Orthorhombic Mn4GaGe from first principles

This crystal was derived from Mn2Ge (I4/mmm) by replacing 50% of the Ge by Ga in an ordered pattern.

The geometry is from r2SCAN (our DFT code, 500 eV cutoff) under symmetry constraints. Single-point runs followed with the hybrid HSE06 (our DFT code). Values from PBEsol (our DFT code) follow a separate relaxation.

Computing times, on virtual CPUs of a shared AMD EPYC server
Method | k-points | One run
r2SCAN (our DFT code) | 6×7×7 | 2.9 min on 2 CPUs
r2SCAN (VASP) | 6×7×7 | not given
PBEsol (our DFT code) | 6×7×7 | 2 min on 2 CPUs
r2SCAN (our DFT code, second run) | 6×7×7 | 91 s on 2 CPUs
HSE06 (our DFT code) | 6×7×7 | 2.7 min on 16 CPUs
HISS (our DFT code) | 6×7×7 | 2 min on 16 CPUs
PBEsol+DMFT (w2dynamics) | 8×6×8 | not given
One run is the wall time to compute the 12-atom cell from scratch, at fixed geometry with those k-points, plus any analysis of its bands, orbitals and charges, which differs between methods. DMFT's k-points and times are for primitive cells, which can have fewer atoms, and one run covers its bands and all the iterations of its loop.

A machine-learned potential finds that this structure, once disturbed, distorts and gains at least 62 meV per atom. r2SCAN tends to overstate a metal's moments. The formation energy's elemental references include antiferromagnetic fcc Mn. HSE06 tends to make a metal's bands too wide and its moments too large, so a GGA is often nearer to measurement. The density of states is a broadened average over interpolated bands, and can be 20% or more from the value at the Fermi level itself. Bulk Mn4GaGe was computed with parallel spins. At its relaxed geometry under PBEsol, the lower of two antiparallel starts ends about 25 meV per magnetic atom higher, and no other order was tried. That test may not hold for r2SCAN, which finds much larger moments. A review of the runs doubts the density of states from r2SCAN (our DFT code) and r2SCAN (our DFT code, second run), as the average over energy may be far from the value at the Fermi level itself, and can even change the other way.

The crystal is orthorhombic (Cmcm). Its primitive cell in POSCAR format:
Mn4GaGe
1.0
-3.7573 3.7573 0
-3.7529 -3.7529 0
1.8765 1.8765 6.6073
Mn Ga Ge
8 2 2
Direct
0.75 0.25 0
0.25 0.75 0
0.25 0.25 0
0.75 0.75 0
0 0.1689 0.3378
0.5 0.6695 0.3391
0.5 0.3311 0.6622
0 0.8305 0.6609
0 0.3632 0.7264
0.5 0.1368 0.2736
0.5 0.8647 0.7294
0 0.6353 0.2706

Property | Method and value
Formation energy (eV/atom) | r2SCAN gives −0.115, PBEsol gives 0.004
Spin moment per atom (μB) | r2SCAN gives 2.38, HSE06 gives 2.65, PBEsol gives 1.17
Volume per atom (Å³) | r2SCAN gives 15.53, PBEsol gives 12.55
Density of states within 0.4 eV of E_F (states/eV per atom) | r2SCAN gives 0.67, HSE06 gives 0.32, PBEsol gives 0.97

It has no band gap in r2SCAN, and the states at the Fermi level are mainly Mn d. It has none in HSE06 or HISS either. Dynamical mean-field theory (PBEsol+DMFT in w2dynamics; U = 6 eV and J = 0.76 eV on Mn d) describes the paramagnet at 600 K. Such results depend on U and J. The paramagnet is a bad metal, in which d electrons of Mn scatter too strongly to form quasiparticles, so it has no mass enhancement. It has unscreened d moments of up to 3.5 μB.

At 0 K, PBEsol finds almost no stiffness against one strain.